Relaxed structures: NiAgS4

One point defect at a time was put into NiAgS4: S-on-Ni antisite; Ag vacancy. The perfect cell has 24 atoms. Its lattice was held, and the atoms relaxed.

NiAgS4 (P2/c), relaxed in LDA (CP2K):
{"group": "P2/c", "cell": {"a": 7.61, "b": 3.704, "c": 8.292, "beta": 120.84}, "sites": [["Ag", "2e", 0, 0.0257, 0.75], ["Ni", "2b", 0.5, 0.5, 0], ["S", "4g", 0.2371, 0.4366, 0.2216], ["S", "4g", 0.3149, 0.1317, 0.0531]]}

A neutral S-on-Ni antisite in NiAgS4 (P2/c), 24-atom cell, relaxed in r2SCAN (our DFT code):
{"group": "P-1", "cell": {"a": 7.719, "b": 7.964, "c": 9.082, "alpha": 116.01, "beta": 113.18, "gamma": 90.0}, "sites": [["Ag", "2i", 0.2352, 0.6032, 0.2421], ["Ag", "2i", 0.264, 0.1076, 0.2597], ["Ni", "1b", 0, 0, 0.5], ["Ni", "2i", 0.4959, 0.7501, 0.9981], ["S", "1g", 0, 0.5, 0.5], ["S", "2i", 0.0083, 0.6967, 0.7931], ["S", "2i", 0.0173, 0.1774, 0.7717], ["S", "2i", 0.2539, 0.1772, 0.5516], ["S", "2i", 0.2562, 0.8992, 0.9486], ["S", "2i", 0.2597, 0.7083, 0.5628], ["S", "2i", 0.2625, 0.3928, 0.9476], ["S", "2i", 0.4882, 0.6462, 0.7298], ["S", "2i", 0.499, 0.1506, 0.7348]]}

A neutral S-on-Ni antisite in NiAgS4 (P2/c), 24-atom cell, relaxed in PBEsol (our DFT code):
{"group": "P-1", "cell": {"a": 7.581, "b": 7.672, "c": 8.837, "alpha": 113.03, "beta": 115.4, "gamma": 90.0}, "sites": [["Ag", "2i", 0.1134, 0.2527, 0.2543], ["Ag", "2i", 0.3879, 0.7539, 0.7497], ["Ni", "1b", 0, 0, 0.5], ["Ni", "2i", 0.2491, 0.5027, 0.9988], ["S", "1f", 0.5, 0, 0.5], ["S", "2i", 0.0884, 0.7373, 0.0485], ["S", "2i", 0.1387, 0.4909, 0.7242], ["S", "2i", 0.1751, 0.0185, 0.7763], ["S", "2i", 0.1952, 0.2464, 0.5525], ["S", "2i", 0.2748, 0.7436, 0.4355], ["S", "2i", 0.3096, 0.9834, 0.1988], ["S", "2i", 0.3566, 0.5137, 0.2726], ["S", "2i", 0.4052, 0.265, 0.9487]]}

A neutral S-on-Ni antisite in NiAgS4 (P2/c), 24-atom cell, relaxed in r2SCAN+rVV10 (our DFT code):
{"group": "P-1", "cell": {"a": 7.708, "b": 7.781, "c": 8.978, "alpha": 115.68, "beta": 113.11, "gamma": 90.0}, "sites": [["Ag", "2i", 0.2406, 0.6089, 0.2457], ["Ag", "2i", 0.259, 0.1118, 0.257], ["Ni", "1b", 0, 0, 0.5], ["Ni", "2i", 0.4967, 0.75, 0.9995], ["S", "1g", 0, 0.5, 0.5], ["S", "2i", 0.0137, 0.6943, 0.7982], ["S", "2i", 0.0192, 0.1766, 0.7744], ["S", "2i", 0.2511, 0.1846, 0.5516], ["S", "2i", 0.259, 0.9045, 0.9495], ["S", "2i", 0.2592, 0.7134, 0.5632], ["S", "2i", 0.2629, 0.3985, 0.9472], ["S", "2i", 0.4861, 0.6423, 0.7274], ["S", "2i", 0.494, 0.1443, 0.7289]]}

A neutral S-on-Ni antisite in NiAgS4 (P2/c), 24-atom cell, relaxed in LDA (CP2K):
{"group": "P-1", "cell": {"a": 7.408, "b": 7.61, "c": 8.7, "alpha": 112.71, "beta": 115.2, "gamma": 90.0}, "sites": [["Ag", "2i", 0.1172, 0.2505, 0.2534], ["Ag", "2i", 0.3858, 0.7524, 0.7486], ["Ni", "1b", 0, 0, 0.5], ["Ni", "2i", 0.2487, 0.5022, 0.9978], ["S", "1f", 0.5, 0, 0.5], ["S", "2i", 0.0844, 0.7356, 0.0495], ["S", "2i", 0.1339, 0.4887, 0.7199], ["S", "2i", 0.1739, 0.0194, 0.7794], ["S", "2i", 0.2027, 0.2446, 0.5546], ["S", "2i", 0.2664, 0.7442, 0.4333], ["S", "2i", 0.3117, 0.9806, 0.1932], ["S", "2i", 0.3595, 0.5148, 0.2752], ["S", "2i", 0.4095, 0.2661, 0.9472]]}

A neutral Ag vacancy in NiAgS4 (P2/c), 24-atom cell, relaxed in r2SCAN (our DFT code):
{"group": "C2", "cell": {"a": 16.325, "b": 7.964, "c": 7.719, "beta": 115.97}, "sites": [["Ag", "2b", 0, 0.9086, 0.5], ["Ag", "4c", 0.2481, 0.8286, 0.997], ["Ni", "4c", 0.1229, 0.6341, 0.2648], ["Ni", "4c", 0.1251, 0.1207, 0.2423], ["S", "4c", 0.0032, 0.1701, 0.748], ["S", "4c", 0.015, 0.6713, 0.7611], ["S", "4c", 0.0963, 0.2839, 0.9932], ["S", "4c", 0.0987, 0.793, 0.0129], ["S", "4c", 0.1373, 0.4913, 0.516], ["S", "4c", 0.1532, 0.956, 0.4872], ["S", "4c", 0.2429, 0.5764, 0.7588], ["S", "4c", 0.2457, 0.0747, 0.7314]]}

A neutral Ag vacancy in NiAgS4 (P2/c), 24-atom cell, relaxed in PBEsol (our DFT code):
{"group": "C2", "cell": {"a": 15.964, "b": 7.581, "c": 7.672, "beta": 115.66}, "sites": [["Ag", "2a", 0, 0.1496, 0], ["Ag", "4c", 0.2481, 0.0912, 0.4968], ["Ni", "4c", 0.1232, 0.8791, 0.7584], ["Ni", "4c", 0.1254, 0.3737, 0.7479], ["S", "4c", 0.0072, 0.4191, 0.2517], ["S", "4c", 0.0157, 0.9123, 0.2623], ["S", "4c", 0.0971, 0.5468, 0.5017], ["S", "4c", 0.0974, 0.0534, 0.5128], ["S", "4c", 0.1378, 0.7196, 0.0042], ["S", "4c", 0.1517, 0.1964, 0.9872], ["S", "4c", 0.2395, 0.831, 0.2484], ["S", "4c", 0.2417, 0.332, 0.2344]]}

A neutral Ag vacancy in NiAgS4 (P2/c), 24-atom cell, relaxed in r2SCAN+rVV10 (our DFT code):
{"group": "C2", "cell": {"a": 16.182, "b": 7.781, "c": 7.708, "beta": 115.82}, "sites": [["Ag", "2b", 0, 0.9035, 0.5], ["Ag", "4c", 0.2468, 0.8366, 0.9936], ["Ni", "4c", 0.123, 0.6299, 0.2625], ["Ni", "4c", 0.1248, 0.1234, 0.2447], ["S", "4c", 0.006, 0.1715, 0.7508], ["S", "4c", 0.016, 0.665, 0.7627], ["S", "4c", 0.0969, 0.2915, 0.9971], ["S", "4c", 0.0979, 0.7957, 0.0124], ["S", "4c", 0.138, 0.4796, 0.5127], ["S", "4c", 0.1523, 0.9515, 0.4864], ["S", "4c", 0.2414, 0.5789, 0.7537], ["S", "4c", 0.2429, 0.079, 0.7299]]}

A neutral Ag vacancy in NiAgS4 (P2/c), 24-atom cell, relaxed in LDA (CP2K):
{"group": "C2", "cell": {"a": 15.744, "b": 7.408, "c": 7.61, "beta": 115.25}, "sites": [["Ag", "2a", 0, 0.1456, 0], ["Ag", "4c", 0.2487, 0.1007, 0.499], ["Ni", "4c", 0.1223, 0.8746, 0.7535], ["Ni", "4c", 0.1258, 0.376, 0.752], ["S", "4c", 0.0098, 0.4185, 0.2536], ["S", "4c", 0.017, 0.9079, 0.2637], ["S", "4c", 0.0962, 0.058, 0.5122], ["S", "4c", 0.0975, 0.5519, 0.5055], ["S", "4c", 0.1393, 0.7048, 0.997], ["S", "4c", 0.1525, 0.191, 0.9885], ["S", "4c", 0.2364, 0.8357, 0.2383], ["S", "4c", 0.2397, 0.3373, 0.2349]]}
